Computed properties of Ga4InAs2Sb3 (Imm2)

Ga4InAs2Sb3 was modelled from Ga4AlAs2Sb3 (Imm2; itself made from GaSb by substitution) by replacing Al by In.

How was it computed?
VASP relaxed the cell in r2SCAN, with PBE PAW potentials (Ga_d, As, In_d, Sb), a 520 eV cutoff, Gaussian smearing of 0.02 eV. That geometry also served for the hybrid HSE06 (VASP). A copy was also relaxed with PBEsol (VASP) and the machine-learned potential SevenNet-0+D3(BJ).

Computing times, on virtual CPUs of a shared Intel Xeon server
Method | k-points | One run
r2SCAN (VASP) | 6×6×6 | not given
r2SCAN (GPAW) | 6×6×6 | 28 min on 8 CPUs
PBEsol (VASP) | 6×6×6 | not given
SCAN (VASP) | 6×6×6 | not given
r2SCAN-L (VASP) | 6×6×6 | not given
HSE06 (VASP) | 3×3×3 | not given
SevenNet-0+D3(BJ) | n/a | under 1 s on 1 CPU
One run is the wall time to compute the 10-atom cell from scratch, at fixed geometry with those k-points, plus any analysis of its bands, orbitals and charges, which differs between methods.

Spin-orbit coupling is left out of the properties listed below, though the crystal holds Sb.

What does the calculation predict?
Band gap (eV): r2SCAN gives 0.09, HSE06 gives 0.48, PBEsol gives 0.00
Formation energy (eV/atom): r2SCAN gives −0.284, PBEsol gives −0.154, SevenNet-0+D3(BJ) gives −0.144
Volume per atom (Å³): r2SCAN gives 27.49, PBEsol gives 27.26, SevenNet-0+D3(BJ) gives 27.37
Bulk modulus (GPa): SevenNet-0+D3(BJ) gives 48

The r2SCAN gap is so narrow that the bands may be crossed or inverted.

What is known of its stability?
At 0 K, SevenNet-0+D3(BJ) finds no imaginary vibration in a supercell of 80 atoms.

Where are the atoms?
The crystal is orthorhombic, Imm2 (No. 44), with a = 4.262 Å, b = 21.362 Å, c = 6.039 Å. Its sites are In 2b (0, 1/2, 0.013); Ga 4d (0, 0.1038, 0.981), 4d (0, 0.3044, 0.014); As 4d (0, 0.3966, 0.258); Sb 2a (0, 0, 0.219), 4d (0, 0.2002, 0.256). In has 2 As at 2.66 and 2 Sb at 2.78 Å.